Relaxed structures: Mg2CdZnTe4

The Mg and Zn atoms of Mg2CdZnTe4 were arranged in different patterns on the sites that they share. All patterns used one cell of 16 atoms with 6 of these sites, and the atoms and the lattice relaxed.

Mg2CdZnTe4 (P3m1), P3m1 order with 20% unlike pairs, relaxed in PBEsol (VASP):
{"group": "P3m1", "cell": {"a": 4.488, "c": 14.778}, "sites": [["Cd", "1b", "1/3", "2/3", 0.7466], ["Mg", "1a", 0, 0, 0.0014], ["Mg", "1b", "1/3", "2/3", 0.256], ["Te", "1a", 0, 0, 0.19], ["Te", "1a", 0, 0, 0.6773], ["Te", "1b", "1/3", "2/3", 0.4455], ["Te", "1b", "1/3", "2/3", 0.9363], ["Zn", "1a", 0, 0, 0.4986]]}

Mg2CdZnTe4 (P3m1), P3m1 order with 20% unlike pairs, relaxed in LDA (CP2K):
{"group": "P3m1", "cell": {"a": 4.458, "c": 14.733}, "sites": [["Cd", "1c", "2/3", "1/3", 0.2544], ["Mg", "1a", 0, 0, 0.9981], ["Mg", "1c", "2/3", "1/3", 0.7424], ["Te", "1a", 0, 0, 0.3238], ["Te", "1a", 0, 0, 0.8096], ["Te", "1c", "2/3", "1/3", 0.0648], ["Te", "1c", "2/3", "1/3", 0.5536], ["Zn", "1a", 0, 0, 0.5016]]}

Mg2CdZnTe4 (P3m1), P3m1 order with 40% unlike pairs, relaxed in PBEsol (VASP):
{"group": "P3m1", "cell": {"a": 4.488, "c": 14.785}, "sites": [["Cd", "1a", 0, 0, 0.7523], ["Mg", "1c", "2/3", "1/3", 0.0068], ["Mg", "1c", "2/3", "1/3", 0.4936], ["Te", "1a", 0, 0, 0.4286], ["Te", "1a", 0, 0, 0.9419], ["Te", "1c", "2/3", "1/3", 0.1963], ["Te", "1c", "2/3", "1/3", 0.6823], ["Zn", "1a", 0, 0, 0.25]]}

Mg2CdZnTe4 (P3m1), P3m1 order with 40% unlike pairs, relaxed in LDA (CP2K):
{"group": "P3m1", "cell": {"a": 4.459, "c": 14.742}, "sites": [["Cd", "1a", 0, 0, 0.7521], ["Mg", "1c", "2/3", "1/3", 0.0077], ["Mg", "1c", "2/3", "1/3", 0.4945], ["Te", "1a", 0, 0, 0.4275], ["Te", "1a", 0, 0, 0.9413], ["Te", "1c", "2/3", "1/3", 0.1967], ["Te", "1c", "2/3", "1/3", 0.6827], ["Zn", "1a", 0, 0, 0.2493]]}

Mg2CdZnTe4 (P3m1), P3m1 order with 30% unlike pairs, relaxed in PBEsol (VASP):
{"group": "P3m1", "cell": {"a": 4.488, "c": 29.562}, "sites": [["Cd", "1a", 0, 0, 0.3746], ["Cd", "1a", 0, 0, 0.8748], ["Mg", "1a", 0, 0, 0.1294], ["Mg", "1c", "2/3", "1/3", 0.0021], ["Mg", "1c", "2/3", "1/3", 0.502], ["Mg", "1c", "2/3", "1/3", 0.7454], ["Te", "1a", 0, 0, 0.2241], ["Te", "1a", 0, 0, 0.4695], ["Te", "1a", 0, 0, 0.7129], ["Te", "1a", 0, 0, 0.9696], ["Te", "1c", "2/3", "1/3", 0.0964], ["Te", "1c", "2/3", "1/3", 0.34], ["Te", "1c", "2/3", "1/3", 0.5968], ["Te", "1c", "2/3", "1/3", 0.8398], ["Zn", "1a", 0, 0, 0.6236], ["Zn", "1c", "2/3", "1/3", 0.2506]]}

Mg2CdZnTe4 (P3m1), P3m1 order with 30% unlike pairs, relaxed in LDA (CP2K):
{"group": "P3m1", "cell": {"a": 4.46, "c": 29.457}, "sites": [["Cd", "1a", 0, 0, 0.3745], ["Cd", "1a", 0, 0, 0.8745], ["Mg", "1a", 0, 0, 0.1303], ["Mg", "1c", "2/3", "1/3", 0.0025], ["Mg", "1c", "2/3", "1/3", 0.5024], ["Mg", "1c", "2/3", "1/3", 0.745], ["Te", "1a", 0, 0, 0.2249], ["Te", "1a", 0, 0, 0.4692], ["Te", "1a", 0, 0, 0.712], ["Te", "1a", 0, 0, 0.9693], ["Te", "1c", "2/3", "1/3", 0.0968], ["Te", "1c", "2/3", "1/3", 0.3399], ["Te", "1c", "2/3", "1/3", 0.5968], ["Te", "1c", "2/3", "1/3", 0.8396], ["Zn", "1a", 0, 0, 0.623], ["Zn", "1c", "2/3", "1/3", 0.251]]}

Mg2CdZnTe4 (P3m1), P3m1 order with 10% unlike pairs, relaxed in PBEsol (VASP):
{"group": "P3m1", "cell": {"a": 4.486, "c": 29.571}, "sites": [["Cd", "1a", 0, 0, 0.3803], ["Cd", "1a", 0, 0, 0.8693], ["Mg", "1a", 0, 0, 0.1239], ["Mg", "1c", "2/3", "1/3", 0.251], ["Mg", "1c", "2/3", "1/3", 0.5076], ["Mg", "1c", "2/3", "1/3", 0.9966], ["Te", "1a", 0, 0, 0.2181], ["Te", "1a", 0, 0, 0.475], ["Te", "1a", 0, 0, 0.7187], ["Te", "1a", 0, 0, 0.964], ["Te", "1c", "2/3", "1/3", 0.0908], ["Te", "1c", "2/3", "1/3", 0.3452], ["Te", "1c", "2/3", "1/3", 0.6023], ["Te", "1c", "2/3", "1/3", 0.8345], ["Zn", "1a", 0, 0, 0.6292], ["Zn", "1c", "2/3", "1/3", 0.7451]]}
